Relaxed structures: Sr8Ca

Films of Sr8Ca with (001) faces were cut to different thicknesses. Each has the bulk's composition, and bare surfaces. The in-plane lattice was held at the bulk's, and all atoms relaxed.

Sr8Ca (I4/mmm), relaxed in PBEsol (our DFT code):
{"group": "I4/mmm", "cell": {"a": 12.434, "c": 5.884}, "sites": [["Ca", "2a", 0, 0, 0], ["Sr", "8h", 0.1642, 0.1642, 0.5], ["Sr", "8i", 0, 0.3309, 0]]}

Sr8Ca (I4/mmm), relaxed in BLYP (SIESTA):
{"group": "I4/mmm", "cell": {"a": 12.249, "c": 5.976}, "sites": [["Ca", "2a", 0, 0, 0], ["Sr", "8h", 0.1645, 0.1645, 0.5], ["Sr", "8i", 0, 0.331, 0]]}

The (001) surface of Sr8Ca (I4/mmm), 5.9 Å film, relaxed in r2SCAN (our DFT code):
18
Lattice="12.7845 0 0 0 12.7845 0 0 0 15.9415" pbc="T T F"
Sr 2.122 2.122 6.493
Sr 10.662 2.122 6.493
Sr 6.392 2.186 6.512
Sr 2.186 6.392 6.512
Sr 10.598 6.392 6.512
Sr 6.392 10.598 6.512
Sr 2.122 10.662 6.493
Sr 10.662 10.662 6.493
Ca 6.392 6.392 6.753
Ca 0 0 9.188
Sr 4.206 0 9.429
Sr 8.578 0 9.429
Sr 0 4.206 9.429
Sr 4.27 4.27 9.448
Sr 8.514 4.27 9.448
Sr 4.27 8.514 9.448
Sr 8.514 8.514 9.448
Sr 0 8.578 9.429

The (001) surface of Sr8Ca (I4/mmm), 5.9 Å film, relaxed in PBEsol (our DFT code):
18
Lattice="12.4336 0 0 0 12.4336 0 0 0 15.9415" pbc="T T F"
Sr 2.066 2.066 6.518
Sr 6.217 2.122 6.535
Sr 10.368 2.066 6.518
Sr 2.122 6.217 6.535
Sr 10.311 6.217 6.535
Sr 6.217 10.311 6.535
Sr 2.066 10.368 6.518
Sr 10.368 10.368 6.518
Ca 6.217 6.217 6.761
Ca 0 0 9.18
Sr 4.095 0 9.407
Sr 8.339 0 9.407
Sr 0 4.095 9.407
Sr 4.151 4.151 9.424
Sr 8.283 4.151 9.424
Sr 0 8.339 9.407
Sr 4.151 8.283 9.424
Sr 8.283 8.283 9.424

The (001) surface of Sr8Ca (I4/mmm), 5.9 Å film, relaxed in BLYP (SIESTA):
18
Lattice="12.2495 0 0 0 12.2495 0 0 0 15.9415" pbc="T T F"
Sr 2.038 2.038 6.533
Sr 10.211 2.038 6.533
Sr 6.125 2.099 6.549
Sr 2.099 6.125 6.549
Sr 10.151 6.125 6.549
Sr 2.038 10.211 6.533
Sr 6.125 10.151 6.549
Sr 10.211 10.211 6.533
Ca 6.125 6.125 6.786
Ca 0 0 9.156
Sr 4.026 0 9.393
Sr 8.223 0 9.393
Sr 0 4.026 9.393
Sr 4.086 4.086 9.409
Sr 8.163 4.086 9.409
Sr 0 8.223 9.393
Sr 4.086 8.163 9.409
Sr 8.163 8.163 9.409

The (001) surface of Sr8Ca (I4/mmm), 8.8 Å film, relaxed in r2SCAN (our DFT code):
27
Lattice="12.7845 0 0 0 12.7845 0 0 0 18.8831" pbc="T T F"
Sr 6.392 2.2 6.41
Sr 2.2 6.392 6.41
Sr 10.585 6.392 6.41
Sr 6.392 10.585 6.41
Sr 2.102 2.102 6.525
Sr 10.682 2.102 6.525
Sr 2.102 10.682 6.525
Sr 10.682 10.682 6.525
Ca 6.392 6.392 6.679
Ca 0 0 9.442
Sr 4.279 0 9.442
Sr 8.505 0 9.442
Sr 0 4.279 9.442
Sr 4.278 4.278 9.442
Sr 8.507 4.278 9.442
Sr 0 8.505 9.442
Sr 4.278 8.507 9.442
Sr 8.507 8.507 9.442
Ca 6.392 6.392 12.204
Sr 2.102 2.102 12.358
Sr 10.682 2.102 12.358
Sr 2.102 10.682 12.358
Sr 10.682 10.682 12.358
Sr 6.392 2.2 12.473
Sr 2.2 6.392 12.473
Sr 10.585 6.392 12.473
Sr 6.392 10.585 12.473

The (001) surface of Sr8Ca (I4/mmm), 8.8 Å film, relaxed in PBEsol (our DFT code):
27
Lattice="12.4336 0 0 0 12.4336 0 0 0 18.8831" pbc="T T F"
Sr 6.217 2.133 6.471
Sr 2.133 6.217 6.471
Sr 10.3 6.217 6.471
Sr 6.217 10.3 6.471
Sr 2.045 2.045 6.573
Sr 10.388 2.045 6.573
Sr 2.045 10.388 6.573
Sr 10.388 10.388 6.573
Ca 6.217 6.217 6.73
Ca 0 0 9.442
Sr 4.158 0 9.442
Sr 8.276 0 9.442
Sr 0 4.158 9.442
Sr 4.155 4.155 9.442
Sr 8.279 4.155 9.442
Sr 0 8.276 9.442
Sr 4.155 8.279 9.442
Sr 8.279 8.279 9.442
Ca 6.217 6.217 12.153
Sr 2.045 2.045 12.31
Sr 10.388 2.045 12.31
Sr 2.045 10.388 12.31
Sr 10.388 10.388 12.31
Sr 6.217 2.133 12.412
Sr 2.133 6.217 12.412
Sr 10.3 6.217 12.412
Sr 6.217 10.3 12.412

The (001) surface of Sr8Ca (I4/mmm), 8.8 Å film, relaxed in BLYP (SIESTA):
27
Lattice="12.2495 0 0 0 12.2495 0 0 0 18.8831" pbc="T T F"
Sr 6.125 2.11 6.48
Sr 2.11 6.125 6.48
Sr 10.139 6.125 6.48
Sr 6.125 10.139 6.48
Sr 2.015 2.015 6.585
Sr 10.234 2.015 6.585
Sr 2.015 10.234 6.585
Sr 10.234 10.234 6.585
Ca 6.125 6.125 6.79
Ca 0 0 9.442
Sr 4.103 0 9.442
Sr 8.147 0 9.442
Sr 0 4.103 9.442
Sr 4.084 4.084 9.442
Sr 8.165 4.084 9.442
Sr 0 8.147 9.442
Sr 4.084 8.165 9.442
Sr 8.165 8.165 9.442
Ca 6.125 6.125 12.093
Sr 2.015 2.015 12.298
Sr 10.234 2.015 12.298
Sr 2.015 10.234 12.298
Sr 10.234 10.234 12.298
Sr 6.125 2.11 12.403
Sr 2.11 6.125 12.403
Sr 10.139 6.125 12.403
Sr 6.125 10.139 12.403

The (001) surface of Sr8Ca (I4/mmm), 11.8 Å film, relaxed in r2SCAN (our DFT code):
36
Lattice="12.7845 0 0 0 12.7845 0 0 0 21.8246" pbc="T T F"
Sr 2.107 2.107 6.436
Sr 10.678 2.107 6.436
Sr 6.392 2.2 6.363
Sr 2.2 6.392 6.363
Sr 10.585 6.392 6.363
Sr 6.392 10.585 6.363
Sr 2.107 10.678 6.436
Sr 10.678 10.678 6.436
Ca 6.392 6.392 6.608
Ca 0 0 9.367
Sr 4.255 0 9.372
Sr 8.529 0 9.372
Sr 0 4.255 9.372
Sr 4.292 4.292 9.423
Sr 8.493 4.292 9.423
Sr 0 8.529 9.372
Sr 4.292 8.493 9.423
Sr 8.493 8.493 9.423
Sr 2.101 2.101 12.401
Sr 10.684 2.101 12.401
Sr 2.101 10.684 12.401
Sr 10.684 10.684 12.401
Sr 6.392 2.137 12.452
Sr 2.137 6.392 12.452
Ca 6.392 6.392 12.458
Sr 10.648 6.392 12.452
Sr 6.392 10.648 12.452
Ca 0 0 15.217
Sr 4.286 4.286 15.388
Sr 8.499 4.286 15.388
Sr 4.286 8.499 15.388
Sr 8.499 8.499 15.388
Sr 4.192 0 15.461
Sr 8.592 0 15.461
Sr 0 4.192 15.461
Sr 0 8.592 15.461

The (001) surface of Sr8Ca (I4/mmm), 11.8 Å film, relaxed in PBEsol (our DFT code):
36
Lattice="12.4336 0 0 0 12.4336 0 0 0 21.8246" pbc="T T F"
Sr 6.217 2.136 6.492
Sr 2.136 6.217 6.492
Sr 10.298 6.217 6.492
Sr 6.217 10.298 6.492
Sr 2.05 2.05 6.556
Sr 10.384 2.05 6.556
Sr 2.05 10.384 6.556
Sr 10.384 10.384 6.556
Ca 6.217 6.217 6.725
Ca 0 0 9.416
Sr 4.138 0 9.421
Sr 8.295 0 9.421
Sr 0 4.138 9.421
Sr 0 8.295 9.421
Sr 4.169 4.169 9.465
Sr 8.265 4.169 9.465
Sr 4.169 8.265 9.465
Sr 8.265 8.265 9.465
Sr 2.048 2.048 12.36
Sr 10.385 2.048 12.36
Sr 6.217 2.079 12.403
Sr 2.079 6.217 12.403
Ca 6.217 6.217 12.408
Sr 10.355 6.217 12.403
Sr 2.048 10.385 12.36
Sr 6.217 10.355 12.403
Sr 10.385 10.385 12.36
Ca 0 0 15.099
Sr 4.081 0 15.333
Sr 8.353 0 15.333
Sr 0 4.081 15.333
Sr 4.167 4.167 15.269
Sr 8.267 4.167 15.269
Sr 4.167 8.267 15.269
Sr 8.267 8.267 15.269
Sr 0 8.353 15.333

The (001) surface of Sr8Ca (I4/mmm), 11.8 Å film, relaxed in BLYP (SIESTA):
36
Lattice="12.2495 0 0 0 12.2495 0 0 0 21.8246" pbc="T T F"
Sr 6.125 2.109 6.488
Sr 2.109 6.125 6.488
Sr 10.141 6.125 6.488
Sr 6.125 10.141 6.488
Sr 2.013 2.013 6.561
Sr 10.236 2.013 6.561
Sr 2.013 10.236 6.561
Sr 10.236 10.236 6.561
Ca 6.125 6.125 6.751
Ca 0 0 9.43
Sr 4.082 0 9.416
Sr 8.168 0 9.416
Sr 0 4.082 9.416
Sr 0 8.168 9.416
Sr 4.102 4.102 9.454
Sr 8.148 4.102 9.454
Sr 4.102 8.148 9.454
Sr 8.148 8.148 9.454
Sr 2.023 2.023 12.371
Sr 6.125 2.043 12.408
Sr 10.226 2.023 12.371
Sr 2.043 6.125 12.408
Ca 6.125 6.125 12.395
Sr 10.207 6.125 12.408
Sr 2.023 10.226 12.371
Sr 6.125 10.207 12.408
Sr 10.226 10.226 12.371
Ca 0 0 15.074
Sr 4.016 0 15.336
Sr 8.233 0 15.336
Sr 0 4.016 15.336
Sr 4.112 4.112 15.264
Sr 8.138 4.112 15.264
Sr 4.112 8.138 15.264
Sr 8.138 8.138 15.264
Sr 0 8.233 15.336
